Relaxed structures: LiAg2SbS4

One point defect at a time was put into LiAg2SbS4: S vacancy; Ag vacancy (site 2 of 2); Ag-on-Sb antisite. The perfect cell has 32 atoms. Its lattice was held, and the atoms relaxed.

LiAg2SbS4 (I-4), relaxed in r2SCAN:
{"group": "I-4", "cell": {"a": 5.777, "c": 11.171}, "sites": [["Ag", "2b", 0, 0, 0.5], ["Ag", "2d", 0, 0.5, 0.75], ["Li", "2a", 0, 0, 0], ["S", "8g", 0.2259, 0.7429, 0.1258], ["Sb", "2c", 0, 0.5, 0.25]]}

LiAg2SbS4 (I-4), relaxed in PBEsol:
{"group": "I-4", "cell": {"a": 5.674, "c": 11.191}, "sites": [["Ag", "2b", 0, 0, 0.5], ["Ag", "2d", 0, 0.5, 0.75], ["Li", "2a", 0, 0, 0], ["S", "8g", 0.2335, 0.7461, 0.1249], ["Sb", "2c", 0, 0.5, 0.25]]}

A neutral S vacancy in LiAg2SbS4 (I-4), 32-atom cell, relaxed in r2SCAN:
31
Lattice="5.777 -5.777 0 5.777 5.777 0 -5.777 0 11.1707" pbc="T T T"
Ag 3.021 -2.69 0.04
Ag 8.633 -2.734 0.178
S 4.639 -1.429 1.43
S 1.264 1.563 1.402
S 7.193 1.559 1.37
S 4.591 4.383 1.44
Ag 8.215 -0.487 2.393
Ag 2.931 0.064 2.534
Sb 5.834 2.883 2.803
Sb 5.491 -3.137 2.934
S 1.549 -1.573 4.112
S 4.408 1.59 4.148
S 7.074 -1.764 4.179
Ag 5.847 -0.027 5.467
Li 2.86 2.868 5.52
Li 2.778 -2.794 5.769
Ag 0.334 -0.472 5.944
S 1.515 -4.358 7.001
S -1.688 -1.377 6.962
S 4.228 -1.338 6.98
S 1.583 1.418 6.996
Ag -0.04 -2.791 8.354
Sb 2.92 0.039 8.406
Sb -2.918 0.065 8.409
Ag -0.032 2.891 8.376
S 1.478 4.471 9.738
S 1.497 -1.275 9.766
S -1.543 1.39 9.8
S 4.295 1.366 9.785
Li -5.683 0.08 11.15
Li 0.025 0.076 11.155

A neutral S vacancy in LiAg2SbS4 (I-4), 32-atom cell, relaxed in PBEsol:
31
Lattice="5.6739 -5.6739 0 5.6739 5.6739 0 -5.6739 0 11.1907" pbc="T T T"
Ag 2.983 -2.659 0.021
Ag 8.482 -2.646 0.178
S 4.516 -1.369 1.412
S 1.279 1.533 1.394
S 7.125 1.522 1.367
S 4.49 4.339 1.436
Ag 8.067 -0.486 2.388
Ag 2.867 0.065 2.595
Sb 5.734 2.826 2.813
Sb 5.368 -3.085 2.911
S 1.545 -1.503 4.14
S 6.944 -1.703 4.17
S 4.302 1.512 4.16
Ag 5.738 -0.022 5.479
Li 2.79 2.804 5.519
Li 2.733 -2.756 5.785
Ag 0.36 -0.504 5.986
S 1.435 -4.277 7.009
S -1.643 -1.384 6.961
S 4.2 -1.331 6.98
S 1.51 1.408 7.009
Ag -0.035 -2.725 8.35
Sb 2.872 0.034 8.424
Sb -2.87 0.062 8.434
Ag -0.053 2.824 8.394
S 1.445 -1.293 9.794
S -1.521 1.418 9.849
S 4.254 1.383 9.806
S 1.438 4.329 9.763
Li -5.558 0.075 11.156
Li 0.037 0.099 11.17

A neutral Ag vacancy (site 2 of 2) in LiAg2SbS4 (I-4), 32-atom cell, relaxed in r2SCAN:
{"group": "I-4", "cell": {"a": 8.17, "c": 22.341}, "sites": [["Ag", "2a", 0, 0, 0], ["Ag", "2c", 0, 0.5, 0.25], ["Ag", "2d", 0, 0.5, 0.75], ["Ag", "8g", 0.2423, 0.249, 0.3792], ["Li", "8g", 0.2452, 0.7507, 0.3771], ["S", "8g", 0.0051, 0.2347, 0.6881], ["S", "8g", 0.0051, 0.2353, 0.187], ["S", "8g", 0.007, 0.7334, 0.9386], ["S", "8g", 0.0096, 0.7434, 0.4423], ["Sb", "4e", 0, 0, 0.2492], ["Sb", "4f", 0, 0.5, 0.0033]]}

A neutral Ag vacancy (site 2 of 2) in LiAg2SbS4 (I-4), 32-atom cell, relaxed in PBEsol:
{"group": "I-4", "cell": {"a": 8.024, "c": 22.381}, "sites": [["Ag", "2a", 0, 0, 0], ["Ag", "2c", 0, 0.5, 0.25], ["Ag", "2d", 0, 0.5, 0.75], ["Ag", "8g", 0.2393, 0.2508, 0.3789], ["Li", "8g", 0.2428, 0.7507, 0.3771], ["S", "8g", 0.0021, 0.2398, 0.6874], ["S", "8g", 0.0029, 0.2411, 0.1865], ["S", "8g", 0.0044, 0.7393, 0.9371], ["S", "8g", 0.0071, 0.7502, 0.4437], ["Sb", "4e", 0, 0, 0.2493], ["Sb", "4f", 0, 0.5, 0.0021]]}

A neutral Ag-on-Sb antisite in LiAg2SbS4 (I-4), 32-atom cell, relaxed in r2SCAN:
{"group": "I-4", "cell": {"a": 8.17, "c": 22.341}, "sites": [["Ag", "2b", 0, 0, 0.5], ["Ag", "4e", 0, 0, 0.2539], ["Ag", "4f", 0, 0.5, 0.009], ["Ag", "8g", 0.2402, 0.2596, 0.1216], ["Li", "8g", 0.2451, 0.2497, 0.3768], ["S", "8g", 0.0018, 0.7326, 0.686], ["S", "8g", 0.0058, 0.2371, 0.9387], ["S", "8g", 0.0075, 0.2427, 0.4391], ["S", "8g", 0.0088, 0.7382, 0.1893], ["Sb", "2a", 0, 0, 0], ["Sb", "2c", 0, 0.5, 0.25], ["Sb", "2d", 0, 0.5, 0.75]]}

A neutral Ag-on-Sb antisite in LiAg2SbS4 (I-4), 32-atom cell, relaxed in PBEsol:
{"group": "I-4", "cell": {"a": 8.024, "c": 22.381}, "sites": [["Ag", "2b", 0, 0, 0.5], ["Ag", "4e", 0, 0, 0.2529], ["Ag", "4f", 0, 0.5, 0.0083], ["Ag", "8g", 0.2412, 0.2562, 0.1221], ["Li", "8g", 0.2445, 0.2493, 0.3768], ["S", "8g", 0.0007, 0.2612, 0.6856], ["S", "8g", 0.0041, 0.244, 0.9388], ["S", "8g", 0.0045, 0.2427, 0.4385], ["S", "8g", 0.0068, 0.7436, 0.1885], ["Sb", "2a", 0, 0, 0], ["Sb", "2c", 0, 0.5, 0.25], ["Sb", "2d", 0, 0.5, 0.75]]}
